Computed properties of BeCd4Zn3Se8 (Pm)

BeCd4Zn3Se8 was modelled from BeCd4Zn3Te8 (Pm; itself made from ZnTe by substitution) by replacing Te by Se.

We optimised the atoms and lattice with plane-wave LDA in our DFT code, keeping the symmetry. We then ran the hybrid HSE06@PBE (GPAW) on the result. For comparison we relaxed it with the machine-learned potential MACE-MPA-0+D3(BJ).

Computing times, on virtual CPUs of a shared Intel Xeon (Granite Rapids) server
Method | k-points | One run
LDA (our DFT code) | 4×7×2 | 3.2 min on 2 CPUs
r2SCAN+D4 (our DFT code) | 4×7×2 | 2.6 min on 1 CPU
HSE06@PBE (GPAW) | 2×4×1 | not given
MACE-MPA-0+D3(BJ) | n/a | under 1 s on 1 CPU
One run is the wall time to compute the 16-atom cell from scratch, at fixed geometry with those k-points, plus any analysis of its bands, orbitals and charges, which differs between methods.

The crystal is monoclinic (Pm). Its primitive cell in POSCAR format:
BeCd4Zn3Se8
1.0
0 -0.0456 7.0274
4.0174 0 0
0 13.2959 -0.0127
Be Zn Cd Se
1 3 4 8
Direct
0.1659 0.5 0.0069
0.1698 0.5 0.4916
0.3264 0 0.2462
0.6584 0 0.4975
0.8429 0.5 0.2542
0.8446 0.5 0.7475
0.666 0 0.9995
0.3265 0 0.7615
0.1793 0.5 0.1756
0.8321 0.5 0.448
0.1763 0.5 0.6721
0.873 0.5 0.9427
0.6496 0 0.1924
0.3299 0 0.4296
0.6577 0 0.6798
0.3016 0 0.9549

Band gap (eV): LDA gives 0.81, HSE06@PBE gives 1.96
Formation energy (eV/atom): LDA gives −0.582, MACE-MPA-0+D3(BJ) gives −0.603
Volume per atom (Å³): LDA gives 23.46, MACE-MPA-0+D3(BJ) gives 24.82
Bulk modulus (GPa): MACE-MPA-0+D3(BJ) gives 55
Harmonic-mean electron mass (m_e): LDA gives 0.088
Harmonic-mean hole mass (m_e): LDA gives 0.24

In LDA the gap is direct; the valence edge is mainly Se p; the conduction edge is mainly Cd s, Se s and Zn s.

At 0 K, MACE-MPA-0+D3(BJ) finds no imaginary vibration in a supercell of 32 atoms.